Computed properties of Zr4Cd (C2/m)

Zr4Cd was derived from Zr4Ag (C2/m) by replacing Ag by Li, then replacing Li by Cd.

How was it computed?
VASP relaxed the cell in r2SCAN, with PBE PAW potentials (Zr_sv, Cd), a 520 eV cutoff, Gaussian smearing of 0.1 eV. A copy was also relaxed with PBEsol (VASP), the machine-learned potential PET-OMat-S and SOGGA (VASP).

Computing times, on virtual CPUs of a shared Intel Xeon server
Method | k-points | One run
r2SCAN (VASP) | 13×13×13 | 4 min on 16 CPUs
PBEsol (VASP) | 13×13×13 | 3 min on 8 CPUs
SOGGA (VASP) | 13×13×13 | 3.3 min on 8 CPUs
PET-OMat-S | n/a | under 1 s on 1 CPU
One run is the wall time to compute the 5-atom cell from scratch, at fixed geometry with those k-points, plus any analysis of its bands, orbitals and charges, which differs between methods.

SOGGA is a GGA for solids, which keeps the gradient expansion to second order. The density of states is a broadened average over interpolated bands, and can be 20% or more from the value at the Fermi level itself.

Where are the atoms?
The crystal is monoclinic (C2/m). Its primitive cell in fractional coordinates:
a, b, c = 3.276, 5.724, 6.619 Å; α, β, γ = 77.88°, 104.33°, 106.63°
Zr 0.7902 0.3796 0.2008
Zr 0.2098 0.6204 0.7992
Zr 0.5892 0.7868 0.3916
Zr 0.4108 0.2132 0.6084
Cd 0 0 0

What is known of its stability?
At 0 K, PET-OMat-S finds no imaginary vibration in a supercell of 80 atoms.

What does the calculation predict?
Formation energy (eV/atom): r2SCAN gives −0.028, PBEsol gives −0.039, PET-OMat-S gives −0.008, SOGGA gives −0.038
Volume per atom (Å³): r2SCAN gives 22.79, PBEsol gives 21.86, PET-OMat-S gives 22.89, SOGGA gives 21.73
Bulk modulus (GPa): PET-OMat-S gives 79
Density of states at E_F (states/eV per atom): r2SCAN gives 0.98, PBEsol gives 1.06, SOGGA gives 1.05

It has no band gap in r2SCAN, and the states at the Fermi level are mainly Zr d.